Relaxed structures: SrLa2Sn2

In SrLa2Sn2, one Sn atom in 12 was replaced by In, Sb or Pb. All runs used one cell of 30 atoms, in which the atoms and the lattice relaxed.

SrLa2Sn2 (P4/mbm), relaxed in PBEsol:
{"group": "P4/mbm", "cell": {"a": 9.018, "c": 4.046}, "sites": [["La", "4h", 0.13, 0.63, 0.5], ["Sn", "4g", 0.1676, 0.3324, 0], ["Sr", "2a", 0, 0, 0]]}

SrLa2Sn2 (P4/mbm), relaxed in r2SCAN+rVV10:
{"group": "P4/mbm", "cell": {"a": 9.032, "c": 4.173}, "sites": [["La", "4h", 0.132, 0.632, 0.5], ["Sn", "4g", 0.1672, 0.3328, 0], ["Sr", "2a", 0, 0, 0]]}

SrLa2Sn2 (P4/mbm), relaxed in HSE06:
{"group": "P4/mbm", "cell": {"a": 9.064, "c": 4.198}, "sites": [["La", "4h", 0.1354, 0.6354, 0.5], ["Sn", "4g", 0.1651, 0.3349, 0], ["Sr", "2a", 0, 0, 0]]}

SrLa2Sn2 (P4/mbm), relaxed in HSEsol:
{"group": "P4/mbm", "cell": {"a": 8.969, "c": 4.145}, "sites": [["La", "4h", 0.1334, 0.6334, 0.5], ["Sn", "4g", 0.1661, 0.3339, 0], ["Sr", "2a", 0, 0, 0]]}

In substituting for Sn in SrLa2Sn2 (P4/mbm), 1 in 12, relaxed in r2SCAN:
{"group": "Amm2", "cell": {"a": 12.417, "b": 12.926, "c": 12.95}, "sites": [["In", "2a", 0, 0, 0.83], ["La", "2b", 0.5, 0, 0.3705], ["La", "2b", 0.5, 0, 0.6373], ["La", "4c", 0.1662, 0, 0.3659], ["La", "4c", 0.1668, 0, 0.6261], ["La", "4e", 0.5, 0.1319, 0.9994], ["La", "8f", 0.1667, 0.1341, 0.0031], ["Sn", "2a", 0, 0, 0.1668], ["Sn", "4c", 0.3251, 0, 0.8333], ["Sn", "4c", 0.3349, 0, 0.1679], ["Sn", "4d", 0, 0.1671, 0.4955], ["Sn", "8f", 0.335, 0.1671, 0.5015], ["Sr", "4d", 0, 0.2494, 0.7468], ["Sr", "8f", 0.3329, 0.2494, 0.7517]]}

In substituting for Sn in SrLa2Sn2 (P4/mbm), 1 in 12, relaxed in PBEsol:
{"group": "Amm2", "cell": {"a": 11.68, "b": 13.004, "c": 12.996}, "sites": [["In", "2a", 0, 0, 0.8321], ["La", "2b", 0.5, 0, 0.3801], ["La", "2b", 0.5, 0, 0.6419], ["La", "4c", 0.1653, 0, 0.6224], ["La", "4c", 0.1687, 0, 0.3643], ["La", "4e", 0.5, 0.1298, 0.9898], ["La", "8f", 0.1668, 0.1321, 0.0068], ["Sn", "2a", 0, 0, 0.1686], ["Sn", "4c", 0.3144, 0, 0.8326], ["Sn", "4c", 0.3484, 0, 0.1672], ["Sn", "4d", 0, 0.1674, 0.4934], ["Sn", "8f", 0.3354, 0.1676, 0.5027], ["Sr", "4d", 0, 0.2485, 0.7462], ["Sr", "8f", 0.3334, 0.25, 0.2518]]}

In substituting for Sn in SrLa2Sn2 (P4/mbm), 1 in 12, relaxed in r2SCAN+rVV10:
{"group": "Amm2", "cell": {"a": 12.321, "b": 12.871, "c": 12.892}, "sites": [["In", "2a", 0, 0, 0.8301], ["La", "2b", 0.5, 0, 0.371], ["La", "2b", 0.5, 0, 0.6368], ["La", "4c", 0.1665, 0, 0.3665], ["La", "4c", 0.1667, 0, 0.6257], ["La", "4e", 0.5, 0.1312, 0.999], ["La", "8f", 0.1666, 0.1333, 0.0032], ["Sn", "2a", 0, 0, 0.1673], ["Sn", "4c", 0.3248, 0, 0.833], ["Sn", "4c", 0.3352, 0, 0.1681], ["Sn", "4d", 0, 0.1674, 0.4956], ["Sn", "8f", 0.335, 0.1674, 0.5015], ["Sr", "4d", 0, 0.2494, 0.7469], ["Sr", "8f", 0.3329, 0.2494, 0.7516]]}

In substituting for Sn in SrLa2Sn2 (P4/mbm), 1 in 12, relaxed in HSE06:
{"group": "Amm2", "cell": {"a": 12.328, "b": 12.954, "c": 12.98}, "sites": [["In", "2a", 0, 0, 0.8314], ["La", "2b", 0.5, 0, 0.37], ["La", "2b", 0.5, 0, 0.6418], ["La", "4c", 0.1662, 0, 0.3622], ["La", "4c", 0.1673, 0, 0.6267], ["La", "4e", 0.5, 0.1336, 0.9987], ["La", "8f", 0.1668, 0.1371, 0.004], ["Sn", "2a", 0, 0, 0.1647], ["Sn", "4c", 0.3221, 0, 0.8351], ["Sn", "4c", 0.3363, 0, 0.1664], ["Sn", "4d", 0, 0.1652, 0.4942], ["Sn", "8f", 0.3358, 0.1653, 0.5022], ["Sr", "4d", 0, 0.2492, 0.7461], ["Sr", "8f", 0.333, 0.2495, 0.7521]]}

Sb substituting for Sn in SrLa2Sn2 (P4/mbm), 1 in 12, relaxed in r2SCAN:
{"group": "Amm2", "cell": {"a": 12.728, "b": 12.776, "c": 12.764}, "sites": [["La", "2b", 0.5, 0, 0.3659], ["La", "2b", 0.5, 0, 0.6338], ["La", "4c", 0.1665, 0, 0.3653], ["La", "4c", 0.1683, 0, 0.6345], ["La", "4e", 0.5, 0.1335, 0.9999], ["La", "8f", 0.1674, 0.1339, 0.9996], ["Sb", "2a", 0, 0, 0.836], ["Sn", "2a", 0, 0, 0.1651], ["Sn", "4c", 0.3334, 0, 0.8339], ["Sn", "4c", 0.3335, 0, 0.1652], ["Sn", "4d", 0, 0.1657, 0.5013], ["Sn", "8f", 0.3332, 0.1658, 0.4999], ["Sr", "4d", 0, 0.2498, 0.2509], ["Sr", "8f", 0.3336, 0.2497, 0.2498]]}

Sb substituting for Sn in SrLa2Sn2 (P4/mbm), 1 in 12, relaxed in PBEsol:
{"group": "Amm2", "cell": {"a": 12.354, "b": 12.647, "c": 12.636}, "sites": [["La", "2b", 0.5, 0, 0.3668], ["La", "2b", 0.5, 0, 0.6305], ["La", "4c", 0.1663, 0, 0.3678], ["La", "4c", 0.1678, 0, 0.6344], ["La", "4e", 0.5, 0.1309, 0.0005], ["La", "8f", 0.1671, 0.1302, 0.9984], ["Sb", "2a", 0, 0, 0.8357], ["Sn", "2a", 0, 0, 0.1655], ["Sn", "4c", 0.3326, 0, 0.1656], ["Sn", "4c", 0.3353, 0, 0.8335], ["Sn", "4d", 0, 0.1665, 0.502], ["Sn", "8f", 0.3325, 0.1665, 0.4996], ["Sr", "4d", 0, 0.2497, 0.2514], ["Sr", "8f", 0.3337, 0.2498, 0.2496]]}

Sb substituting for Sn in SrLa2Sn2 (P4/mbm), 1 in 12, relaxed in r2SCAN+rVV10:
{"group": "Amm2", "cell": {"a": 12.644, "b": 12.716, "c": 12.705}, "sites": [["La", "2b", 0.5, 0, 0.3663], ["La", "2b", 0.5, 0, 0.6329], ["La", "4c", 0.1664, 0, 0.3662], ["La", "4c", 0.1682, 0, 0.634], ["La", "4e", 0.5, 0.1328, 0], ["La", "8f", 0.1674, 0.1331, 0.9994], ["Sb", "2a", 0, 0, 0.8357], ["Sn", "2a", 0, 0, 0.1654], ["Sn", "4c", 0.3333, 0, 0.1655], ["Sn", "4c", 0.3337, 0, 0.8336], ["Sn", "4d", 0, 0.1661, 0.5014], ["Sn", "8f", 0.3332, 0.1662, 0.4998], ["Sr", "4d", 0, 0.2498, 0.251], ["Sr", "8f", 0.3337, 0.2497, 0.2498]]}

Sb substituting for Sn in SrLa2Sn2 (P4/mbm), 1 in 12, relaxed in HSE06:
{"group": "Amm2", "cell": {"a": 12.722, "b": 12.762, "c": 12.742}, "sites": [["La", "2b", 0.5, 0, 0.3625], ["La", "2b", 0.5, 0, 0.6365], ["La", "4c", 0.1666, 0, 0.3625], ["La", "4c", 0.1681, 0, 0.6378], ["La", "4e", 0.5, 0.1364, 0], ["La", "8f", 0.1672, 0.1366, 0.9995], ["Sb", "2a", 0, 0, 0.8383], ["Sn", "2a", 0, 0, 0.1633], ["Sn", "4c", 0.3332, 0, 0.1632], ["Sn", "4c", 0.3334, 0, 0.8357], ["Sn", "4d", 0, 0.1639, 0.5016], ["Sn", "8f", 0.333, 0.164, 0.4997], ["Sr", "4d", 0, 0.2496, 0.2511], ["Sr", "8f", 0.3337, 0.2497, 0.2496]]}

Pb substituting for Sn in SrLa2Sn2 (P4/mbm), 1 in 12, relaxed in r2SCAN:
{"group": "Amm2", "cell": {"a": 12.624, "b": 12.833, "c": 12.848}, "sites": [["La", "2b", 0.5, 0, 0.369], ["La", "2b", 0.5, 0, 0.6343], ["La", "4c", 0.1665, 0, 0.3669], ["La", "4c", 0.1679, 0, 0.6293], ["La", "4e", 0.5, 0.1327, 0.9998], ["La", "8f", 0.1674, 0.1338, 0.0013], ["Pb", "2a", 0, 0, 0.8315], ["Sn", "2a", 0, 0, 0.1666], ["Sn", "4c", 0.3316, 0, 0.8333], ["Sn", "4c", 0.3341, 0, 0.1675], ["Sn", "4d", 0, 0.1669, 0.4988], ["Sn", "8f", 0.3341, 0.1669, 0.5006], ["Sr", "4d", 0, 0.2494, 0.2488], ["Sr", "8f", 0.3333, 0.2499, 0.7506]]}

Pb substituting for Sn in SrLa2Sn2 (P4/mbm), 1 in 12, relaxed in PBEsol:
{"group": "Amm2", "cell": {"a": 12.141, "b": 12.764, "c": 12.772}, "sites": [["La", "2b", 0.5, 0, 0.3723], ["La", "2b", 0.5, 0, 0.6329], ["La", "4c", 0.1668, 0, 0.369], ["La", "4c", 0.1678, 0, 0.6259], ["La", "4e", 0.5, 0.1296, 0.9986], ["La", "8f", 0.1675, 0.1312, 0.0022], ["Pb", "2a", 0, 0, 0.8311], ["Sn", "2a", 0, 0, 0.1676], ["Sn", "4c", 0.3299, 0, 0.8326], ["Sn", "4c", 0.3353, 0, 0.168], ["Sn", "4d", 0, 0.1676, 0.4986], ["Sn", "8f", 0.3345, 0.1676, 0.5005], ["Sr", "4d", 0, 0.2492, 0.2488], ["Sr", "8f", 0.3333, 0.2499, 0.7506]]}

Pb substituting for Sn in SrLa2Sn2 (P4/mbm), 1 in 12, relaxed in r2SCAN+rVV10:
{"group": "Amm2", "cell": {"a": 12.527, "b": 12.775, "c": 12.79}, "sites": [["La", "2b", 0.5, 0, 0.3696], ["La", "2b", 0.5, 0, 0.6335], ["La", "4c", 0.1665, 0, 0.3677], ["La", "4c", 0.1678, 0, 0.6287], ["La", "4e", 0.5, 0.1321, 0.9997], ["La", "8f", 0.1673, 0.1332, 0.0012], ["Pb", "2a", 0, 0, 0.8314], ["Sn", "2a", 0, 0, 0.1669], ["Sn", "4c", 0.3316, 0, 0.8331], ["Sn", "4c", 0.3341, 0, 0.1677], ["Sn", "4d", 0, 0.1671, 0.4989], ["Sn", "8f", 0.3341, 0.1671, 0.5005], ["Sr", "4d", 0, 0.2494, 0.2489], ["Sr", "8f", 0.3333, 0.2499, 0.7506]]}

Pb substituting for Sn in SrLa2Sn2 (P4/mbm), 1 in 12, relaxed in HSE06:
{"group": "Amm2", "cell": {"a": 12.608, "b": 12.817, "c": 12.84}, "sites": [["La", "2b", 0.5, 0, 0.3669], ["La", "2b", 0.5, 0, 0.6371], ["La", "4c", 0.1663, 0, 0.3643], ["La", "4c", 0.168, 0, 0.6314], ["La", "4e", 0.5, 0.136, 0.9999], ["La", "8f", 0.1674, 0.1373, 0.0012], ["Pb", "2a", 0, 0, 0.8332], ["Sn", "2a", 0, 0, 0.1646], ["Sn", "4c", 0.3314, 0, 0.8352], ["Sn", "4c", 0.3341, 0, 0.1658], ["Sn", "4d", 0, 0.1649, 0.4985], ["Sn", "8f", 0.3342, 0.1648, 0.5007], ["Sr", "4d", 0, 0.2494, 0.2486], ["Sr", "8f", 0.3333, 0.2499, 0.7507]]}

Pb substituting for Sn in SrLa2Sn2 (P4/mbm), 1 in 12, relaxed in HSEsol:
{"group": "Amm2", "cell": {"a": 12.445, "b": 12.687, "c": 12.701}, "sites": [["La", "2b", 0.5, 0, 0.3687], ["La", "2b", 0.5, 0, 0.6351], ["La", "4c", 0.1665, 0, 0.3664], ["La", "4c", 0.1679, 0, 0.6296], ["La", "4e", 0.5, 0.134, 0.9997], ["La", "8f", 0.1674, 0.1353, 0.0013], ["Pb", "2a", 0, 0, 0.8324], ["Sn", "2a", 0, 0, 0.1658], ["Sn", "4c", 0.3314, 0, 0.8342], ["Sn", "4c", 0.3341, 0, 0.1667], ["Sn", "4d", 0, 0.1658, 0.4987], ["Sn", "8f", 0.3342, 0.1658, 0.5006], ["Sr", "4d", 0, 0.2494, 0.2488], ["Sr", "8f", 0.3333, 0.2499, 0.7506]]}
